Relaxed structures: Ta5Nb3C4

One point defect at a time was put into Ta5Nb3C4: C vacancy (next to 3 Nb and 3 Ta); Nb vacancy (site 1 of 3); Ta vacancy (site 2 of 5). The perfect cell has 36 atoms. Its lattice was held, and the atoms relaxed.

Ta5Nb3C4 (Cm), relaxed in r2SCAN+D3(BJ)-ATM:
{"group": "Cm", "cell": {"a": 11.264, "b": 3.112, "c": 10.784, "beta": 118.61}, "sites": [["C", "2a", 0.0002, 0, 0.4986], ["C", "2a", 0.0004, 0.5, 0.751], ["C", "2a", 0.0006, 0, 0.0012], ["C", "2a", 0.4997, 0, 0.2497], ["Nb", "2a", 0.1256, 0, 0.7295], ["Nb", "2a", 0.3737, 0, 0.5198], ["Nb", "2a", 0.374, 0.5, 0.7706], ["Ta", "2a", 0.126, 0.5, 0.4792], ["Ta", "2a", 0.1267, 0.5, 0.9804], ["Ta", "2a", 0.127, 0, 0.2302], ["Ta", "2a", 0.3727, 0.5, 0.2693], ["Ta", "2a", 0.3733, 0, 0.0205]]}

A neutral C vacancy (next to 3 Nb and 3 Ta) in Ta5Nb3C4 (Cm), 36-atom cell, relaxed in r2SCAN:
35
Lattice="5.6445 4.6783 0.004 -5.6445 4.6783 -0.004 0.464 4.6783 9.4885" pbc="T T T"
C 0.001 3.116 0.011
C 0.001 6.238 0.012
C 0.001 9.36 0.011
Ta -1.544 1.559 0.184
Ta -1.537 4.682 0.198
Ta -1.537 7.794 0.198
Ta 0.228 3.116 2.174
Ta 0.221 6.238 2.198
Ta 0.228 9.36 2.174
C -1.303 4.678 2.371
C 4.336 6.238 2.361
C -1.303 7.797 2.371
Ta 2.807 4.664 2.567
Ta -2.849 6.238 2.562
Ta 2.807 7.811 2.567
Ta -1.02 4.637 4.54
Ta 4.578 6.238 4.531
Ta -1.02 7.839 4.54
C 3.063 7.799 4.732
C -2.581 9.355 4.728
Nb 1.533 6.238 4.948
Nb -4.164 7.842 4.932
Nb 1.481 9.312 4.936
Nb -2.335 6.238 6.916
Nb 3.289 7.81 6.912
Nb -2.355 9.344 6.908
C 1.771 6.238 7.138
C -3.876 7.795 7.119
C 1.768 9.359 7.123
Nb 0.243 4.683 7.325
Nb 0.243 7.793 7.325
Nb 0.251 10.916 7.299
Ta 2.003 6.238 9.314
Ta 1.994 9.359 9.302
Ta 1.994 12.474 9.302

A neutral C vacancy (next to 3 Nb and 3 Ta) in Ta5Nb3C4 (Cm), 36-atom cell, relaxed in PBEsol:
35
Lattice="5.6156 4.6512 0.0064 -5.6156 4.6512 -0.0064 0.4657 4.6512 9.4352" pbc="T T T"
C -0.001 0.004 0.008
C -0.001 3.097 0.008
C 0 6.202 0.008
Ta -1.536 1.55 0.179
Ta -1.526 4.654 0.195
Ta -1.526 7.749 0.195
Ta 0.225 3.098 2.162
Ta 0.217 6.202 2.184
Ta 0.225 9.305 2.162
C 4.314 6.202 2.35
C -1.297 4.652 2.359
C -1.297 7.751 2.359
Ta 2.796 4.637 2.556
Ta -2.834 6.202 2.552
Ta 2.796 7.766 2.556
Ta -1.009 4.613 4.52
Ta 4.555 6.202 4.509
Ta -1.009 7.79 4.52
C 3.048 7.758 4.71
C -2.568 9.297 4.704
Nb 1.534 6.202 4.924
Nb -4.138 7.793 4.902
Nb 1.477 9.262 4.909
Nb -2.323 6.202 6.872
Nb 3.272 7.765 6.873
Nb -2.344 9.289 6.867
C 1.765 6.202 7.096
C -3.853 7.749 7.073
C 1.763 9.305 7.08
Nb 0.249 4.656 7.283
Nb 0.249 7.747 7.283
Nb 0.256 10.853 7.26
Ta 1.985 9.304 9.248
Ta 1.985 12.402 9.248
Ta 1.995 6.202 9.262

A neutral C vacancy (next to 3 Nb and 3 Ta) in Ta5Nb3C4 (Cm), 36-atom cell, relaxed in r2SCAN+D3(BJ)-ATM:
35
Lattice="5.6319 4.6683 0.0034 -5.6319 4.6683 -0.0034 0.4619 4.6683 9.4677" pbc="T T T"
C 0 3.109 0.01
C 0.001 6.224 0.011
C 0.001 9.339 0.01
Ta -1.542 1.556 0.182
Ta -1.535 4.672 0.196
Ta -1.535 7.777 0.196
Ta 0.229 3.109 2.17
Ta 0.221 6.224 2.194
Ta 0.229 9.339 2.17
C -1.3 4.668 2.366
C 4.326 6.224 2.355
C -1.3 7.78 2.366
Ta 2.799 4.654 2.56
Ta -2.844 6.224 2.56
Ta 2.799 7.794 2.56
Ta -1.017 4.628 4.532
Ta 4.569 6.224 4.522
Ta -1.017 7.82 4.532
C 3.056 7.782 4.722
C -2.576 9.335 4.718
Nb 1.527 6.224 4.936
Nb -4.155 7.823 4.921
Nb 1.477 9.294 4.925
Nb -2.329 6.224 6.899
Nb 3.283 7.793 6.898
Nb -2.349 9.324 6.894
C 1.766 6.224 7.122
C -3.869 7.778 7.103
C 1.763 9.339 7.107
Nb 0.239 4.673 7.308
Nb 0.239 7.776 7.308
Nb 0.247 10.893 7.282
Ta 1.999 6.224 9.294
Ta 1.991 9.339 9.281
Ta 1.991 12.447 9.281

A neutral Nb vacancy (site 1 of 3) in Ta5Nb3C4 (Cm), 36-atom cell, relaxed in r2SCAN:
35
Lattice="5.6445 4.6783 0.004 -5.6445 4.6783 -0.004 0.464 4.6783 9.4885" pbc="T T T"
C 0.008 3.108 0.009
C 0.008 6.248 0.009
C 0.004 9.357 0.055
Ta -1.507 1.523 0.179
Ta -1.508 4.678 0.209
Ta -1.507 7.834 0.179
Ta 0.242 3.099 2.175
Ta 0.242 6.258 2.175
Ta 0.244 9.357 2.218
C -1.301 4.678 2.369
C 4.34 6.232 2.369
C -1.305 7.802 2.364
Ta 2.802 4.678 2.562
Ta -2.84 6.24 2.55
Ta 2.804 7.795 2.554
Ta -1.069 4.678 4.514
Ta 4.558 6.239 4.561
Ta -1.086 7.796 4.557
C 3.034 4.678 4.744
C -2.604 6.254 4.71
C 3.04 7.781 4.714
Nb 1.498 9.357 4.931
Nb 1.498 6.227 4.991
Nb -4.147 7.808 4.987
Nb -2.324 6.196 6.899
Nb 3.321 7.839 6.903
Nb -2.414 9.357 6.931
C 1.828 6.305 7.124
C -3.817 7.73 7.12
C 1.74 9.357 7.134
Nb 0.247 7.759 7.312
Nb 0.247 10.954 7.312
Ta 1.978 6.2 9.264
Ta 2.012 9.357 9.299
Ta 1.978 12.514 9.264

A neutral Nb vacancy (site 1 of 3) in Ta5Nb3C4 (Cm), 36-atom cell, relaxed in PBEsol:
35
Lattice="5.6156 4.6512 0.0064 -5.6156 4.6512 -0.0064 0.4657 4.6512 9.4352" pbc="T T T"
C 0.008 3.089 0.006
C 0.008 6.214 0.006
C 0.003 9.302 0.039
Ta -1.499 1.515 0.179
Ta -1.498 4.651 0.206
Ta -1.499 7.788 0.179
Ta 0.239 3.083 2.164
Ta 0.239 6.22 2.164
Ta 0.241 9.302 2.206
C -1.296 7.757 2.35
C -1.292 4.651 2.356
C 4.32 6.197 2.356
Ta 2.793 4.651 2.549
Ta -2.82 6.202 2.534
Ta 2.795 7.751 2.541
Ta -1.062 4.651 4.493
Ta 4.537 6.201 4.536
Ta -1.079 7.753 4.53
C 3.019 4.651 4.722
C -2.589 6.216 4.689
C 3.026 7.738 4.695
Nb 1.497 9.302 4.907
Nb 1.5 6.195 4.963
Nb -4.116 7.758 4.956
Nb -2.314 6.161 6.859
Nb 3.301 7.793 6.865
Nb -2.397 9.302 6.891
C 1.811 6.259 7.082
C -3.805 7.694 7.076
C 1.734 9.302 7.093
Nb 0.251 7.716 7.271
Nb 0.251 10.889 7.271
Ta 1.974 6.164 9.214
Ta 1.998 9.302 9.248
Ta 1.974 12.441 9.214

A neutral Nb vacancy (site 1 of 3) in Ta5Nb3C4 (Cm), 36-atom cell, relaxed in r2SCAN+D3(BJ)-ATM:
35
Lattice="5.6319 4.6683 0.0034 -5.6319 4.6683 -0.0034 0.4619 4.6683 9.4677" pbc="T T T"
C 0.008 3.102 0.009
C 0.008 6.235 0.009
C 0.004 9.337 0.051
Ta -1.505 1.52 0.177
Ta -1.506 4.668 0.207
Ta -1.505 7.817 0.177
Ta 0.242 3.092 2.172
Ta 0.242 6.244 2.172
Ta 0.244 9.337 2.213
C -1.298 4.668 2.365
C 4.33 6.219 2.362
C -1.302 7.786 2.359
Ta -2.835 6.226 2.544
Ta 2.797 7.779 2.547
Ta 2.794 4.668 2.555
Ta -1.064 4.668 4.508
Ta -1.083 7.78 4.548
Ta 4.549 6.225 4.551
C 3.027 4.668 4.733
C -2.599 6.24 4.701
C 3.033 7.765 4.705
Nb 1.492 9.337 4.92
Nb 1.492 6.214 4.979
Nb -4.14 7.791 4.976
Nb -2.316 6.183 6.886
Nb 3.315 7.822 6.89
Nb -2.407 9.337 6.917
C 1.821 6.289 7.109
C -3.811 7.716 7.105
C 1.735 9.337 7.118
Nb 0.243 7.741 7.295
Nb 0.243 10.932 7.295
Ta 1.974 6.187 9.244
Ta 1.974 12.486 9.244
Ta 2.007 9.337 9.279

A neutral Ta vacancy (site 2 of 5) in Ta5Nb3C4 (Cm), 36-atom cell, relaxed in r2SCAN:
35
Lattice="5.6445 4.6783 0.004 -5.6445 4.6783 -0.004 0.464 4.6783 9.4885" pbc="T T T"
C -0.026 6.238 0.025
Ta -1.557 1.559 0.187
Ta -1.562 4.69 0.248
Ta -1.562 7.786 0.248
Ta 0.271 3.075 2.162
Ta 0.171 6.238 2.202
Ta 0.271 9.401 2.162
C -1.233 4.612 2.366
C 4.327 6.238 2.374
C -1.233 7.863 2.366
Ta 2.833 4.646 2.549
Ta 2.833 7.829 2.549
Ta -1.086 4.716 4.5
Ta 4.597 6.238 4.543
Ta -1.086 7.76 4.5
C 3.068 7.808 4.726
C -2.577 9.345 4.722
C -2.571 6.238 4.792
Nb 1.552 6.238 4.948
Nb -4.091 7.759 4.904
Nb 1.553 9.395 4.908
Nb 3.285 7.817 6.913
Nb -2.359 9.336 6.908
Nb -2.355 6.238 6.956
C 1.759 6.238 7.132
C -3.891 7.792 7.119
C 1.754 9.361 7.123
Nb 0.224 4.676 7.313
Nb 0.224 7.799 7.313
Nb 0.226 10.916 7.318
Ta 1.994 6.238 9.287
Ta 1.974 9.355 9.326
Ta 1.974 12.477 9.326
C 0.442 7.814 9.484
C 6.086 9.339 9.488

A neutral Ta vacancy (site 2 of 5) in Ta5Nb3C4 (Cm), 36-atom cell, relaxed in PBEsol:
35
Lattice="5.6156 4.6512 0.0064 -5.6156 4.6512 -0.0064 0.4657 4.6512 9.4352" pbc="T T T"
C -0.028 6.202 0.022
Ta -1.547 1.55 0.187
Ta -1.551 4.658 0.244
Ta -1.551 7.745 0.244
Ta 0.27 3.059 2.153
Ta 0.175 6.202 2.188
Ta 0.27 9.344 2.153
C -1.236 4.595 2.352
C 4.31 6.202 2.365
C -1.236 7.808 2.352
Ta 2.822 4.622 2.538
Ta 2.822 7.782 2.538
Ta -1.072 4.688 4.479
Ta 4.573 6.202 4.523
Ta -1.072 7.715 4.479
C 3.054 7.765 4.704
C -2.562 9.289 4.698
C -2.558 6.202 4.754
Nb 1.552 6.202 4.922
Nb -4.064 7.715 4.882
Nb 1.551 9.34 4.888
Nb -2.344 6.202 6.915
Nb 3.267 7.77 6.874
Nb -2.348 9.285 6.868
C 1.752 6.202 7.089
C -3.868 7.747 7.073
C 1.748 9.308 7.079
Nb 0.23 4.65 7.271
Nb 0.23 7.753 7.271
Nb 0.23 10.853 7.278
Ta 1.983 6.202 9.231
Ta 1.965 9.303 9.268
Ta 1.965 12.403 9.268
C 0.445 7.768 9.43
C 6.06 9.287 9.436

A neutral Ta vacancy (site 2 of 5) in Ta5Nb3C4 (Cm), 36-atom cell, relaxed in r2SCAN+D3(BJ)-ATM:
35
Lattice="5.6319 4.6683 0.0034 -5.6319 4.6683 -0.0034 0.4619 4.6683 9.4677" pbc="T T T"
C -0.027 6.224 0.024
Ta -1.555 1.556 0.186
Ta -1.56 4.68 0.247
Ta -1.56 7.769 0.247
Ta 0.273 3.068 2.159
Ta 0.173 6.224 2.198
Ta 0.273 9.38 2.159
C -1.232 4.604 2.361
C 4.317 6.224 2.368
C -1.232 7.844 2.361
Ta 2.825 4.636 2.542
Ta 2.825 7.813 2.542
Ta -1.081 4.705 4.492
Ta 4.588 6.224 4.534
Ta -1.081 7.743 4.492
C 3.061 7.792 4.716
C -2.571 9.325 4.712
C -2.566 6.224 4.78
Nb 1.547 6.224 4.936
Nb -4.084 7.742 4.892
Nb 1.548 9.375 4.895
Nb -2.349 6.224 6.941
Nb 3.279 7.801 6.899
Nb -2.353 9.316 6.895
C 1.755 6.224 7.117
C -3.883 7.776 7.103
C 1.749 9.341 7.106
Nb 0.221 4.666 7.296
Nb 0.221 7.782 7.296
Nb 0.222 10.893 7.3
Ta 1.991 6.224 9.269
Ta 1.97 9.335 9.305
Ta 1.97 12.45 9.305
C 0.44 7.797 9.463
C 6.072 9.319 9.466
